Relaxed structures: HfTiO4

Films of HfTiO4 with (100) faces were cut to different thicknesses. Each has the bulk's composition, and bare surfaces. The in-plane lattice was held at the bulk's, and all atoms relaxed.

The (100) surface of HfTiO4 (I-4m2), 3.9 Å film, relaxed in r2SCAN (VASP):
12
Lattice="3.8869 0 0 0 10.0419 0 0 0 14.9424" pbc="T T F"
O 1.943 3.269 5.842
O 0 5.705 6.325
Hf 1.943 5.128 6.592
O 0 9.08 6.717
Ti 1.943 2.448 7.428
O 0 1.985 7.47
O 1.943 7.006 7.472
Ti 0 7.469 7.514
O 1.943 4.059 8.226
Hf 0 0.107 8.351
O 1.943 0.684 8.617
O 0 8.29 9.101

The (100) surface of HfTiO4 (I-4m2), 5.8 Å film, relaxed in r2SCAN (VASP):
18
Lattice="3.8869 0 0 0 10.0419 0 0 0 16.8848" pbc="T T F"
O 0 5.479 6.065
O 1.943 7.214 6.257
O 0 9.298 6.473
Hf 1.943 5.072 6.573
Ti 0 7.556 6.577
O 1.943 3.134 6.853
O 1.943 0.303 8.442
O 0 1.884 8.442
Ti 1.943 2.259 8.442
O 1.943 5.433 8.442
O 0 7.659 8.442
Hf 0 9.885 8.442
O 1.943 3.134 10.031
Hf 1.943 5.072 10.312
Ti 0 7.556 10.308
O 0 9.298 10.412
O 1.943 7.214 10.628
O 0 5.479 10.82

The (100) surface of HfTiO4 (I-4m2), 7.8 Å film, relaxed in r2SCAN (VASP):
24
Lattice="3.8869 0 0 0 10.0419 0 0 0 18.8272" pbc="T T F"
O 0 5.497 6.134
O 1.943 3.038 6.473
O 0 9.26 6.455
Hf 1.943 5.025 6.565
O 1.943 7.12 6.644
Ti 0 7.538 6.824
Ti 1.943 2.523 8.199
Hf 0 0.016 8.322
O 1.943 0.544 8.279
O 0 2.138 8.314
O 1.943 4.63 8.463
O 0 7.901 8.59
O 1.943 2.88 10.237
O 0 9.651 10.364
Hf 1.943 5.037 10.505
O 0 5.565 10.548
O 1.943 7.159 10.513
Ti 0 7.544 10.628
Ti 1.943 2.517 12.003
O 0 2.099 12.183
Hf 0 0.004 12.262
O 1.943 4.239 12.372
O 0 8.059 12.354
O 1.943 0.476 12.693
